Relaxed structures: CsSrBiBr6

In CsSrBiBr6, every Cs atom was replaced by K or Rb. Each began in the structure of CsSrBiBr6, and the atoms and the lattice relaxed within its symmetry.

CsSrBiBr6 (P312), relaxed in LDA (GPAW) (doubtful: it relaxed to a cell whose proportions differ from the given one's by over 8%):
{"group": "P312", "cell": {"a": 7.614, "c": 7.012}, "sites": [["Bi", "1f", "2/3", "1/3", 0.5], ["Br", "6l", 0.3955, 0.0143, 0.7432], ["Cs", "1a", 0, 0, 0], ["Sr", "1d", "1/3", "2/3", 0.5]]}

CsSrBiBr6 (P312), relaxed in optPBE-vdW (VASP):
{"group": "P312", "cell": {"a": 7.84, "c": 7.419}, "sites": [["Bi", "1f", "2/3", "1/3", 0.5], ["Br", "6l", 0.3901, 0.0151, 0.7328], ["Cs", "1a", 0, 0, 0], ["Sr", "1d", "1/3", "2/3", 0.5]]}

CsSrBiBr6 (P312), relaxed in CAM-B3LYP (our DFT code):
{"group": "P312", "cell": {"a": 7.784, "c": 8.02}, "sites": [["Bi", "1f", "2/3", "1/3", 0.5], ["Br", "6l", 0.3791, 0.0178, 0.7079], ["Cs", "1a", 0, 0, 0], ["Sr", "1d", "1/3", "2/3", 0.5]]}

KSrBiBr6 (P312), relaxed in PBEsol (our DFT code):
{"group": "P312", "cell": {"a": 7.597, "c": 6.946}, "sites": [["Bi", "1f", "2/3", "1/3", 0.5], ["Br", "6l", 0.3714, 0.0158, 0.7388], ["K", "1a", 0, 0, 0], ["Sr", "1d", "1/3", "2/3", 0.5]]}

KSrBiBr6 (P312), relaxed in CAM-B3LYP (our DFT code):
{"group": "P312", "cell": {"a": 7.715, "c": 7.136}, "sites": [["Bi", "1f", "2/3", "1/3", 0.5], ["Br", "6l", 0.3695, 0.0179, 0.7313], ["K", "1a", 0, 0, 0], ["Sr", "1d", "1/3", "2/3", 0.5]]}

KSrBiBr6 (P312), relaxed in HSE06 (our DFT code):
{"group": "P312", "cell": {"a": 7.686, "c": 7.167}, "sites": [["Bi", "1f", "2/3", "1/3", 0.5], ["Br", "6l", 0.3712, 0.018, 0.7306], ["K", "1a", 0, 0, 0], ["Sr", "1d", "1/3", "2/3", 0.5]]}

RbSrBiBr6 (P312), relaxed in PBEsol (our DFT code):
{"group": "P312", "cell": {"a": 7.632, "c": 7.271}, "sites": [["Bi", "1f", "2/3", "1/3", 0.5], ["Br", "6l", 0.3772, 0.0157, 0.7298], ["Rb", "1a", 0, 0, 0], ["Sr", "1d", "1/3", "2/3", 0.5]]}

RbSrBiBr6 (P312), relaxed in LDA (GPAW):
{"group": "P312", "cell": {"a": 7.562, "c": 6.721}, "sites": [["Bi", "1f", "2/3", "1/3", 0.5], ["Br", "6l", 0.3821, 0.0146, 0.7488], ["Rb", "1a", 0, 0, 0], ["Sr", "1d", "1/3", "2/3", 0.5]]}

RbSrBiBr6 (P312), relaxed in optPBE-vdW (VASP):
{"group": "P312", "cell": {"a": 7.775, "c": 7.11}, "sites": [["Bi", "1f", "2/3", "1/3", 0.5], ["Br", "6l", 0.3786, 0.0152, 0.7394], ["Rb", "1a", 0, 0, 0], ["Sr", "1d", "1/3", "2/3", 0.5]]}

RbSrBiBr6 (P312), relaxed in CAM-B3LYP (our DFT code):
{"group": "P312", "cell": {"a": 7.76, "c": 7.481}, "sites": [["Bi", "1f", "2/3", "1/3", 0.5], ["Br", "6l", 0.3755, 0.0179, 0.7221], ["Rb", "1a", 0, 0, 0], ["Sr", "1d", "1/3", "2/3", 0.5]]}

RbSrBiBr6 (P312), relaxed in HSE06 (our DFT code):
{"group": "P312", "cell": {"a": 7.726, "c": 7.493}, "sites": [["Bi", "1f", "2/3", "1/3", 0.5], ["Br", "6l", 0.3769, 0.0179, 0.7221], ["Rb", "1a", 0, 0, 0], ["Sr", "1d", "1/3", "2/3", 0.5]]}
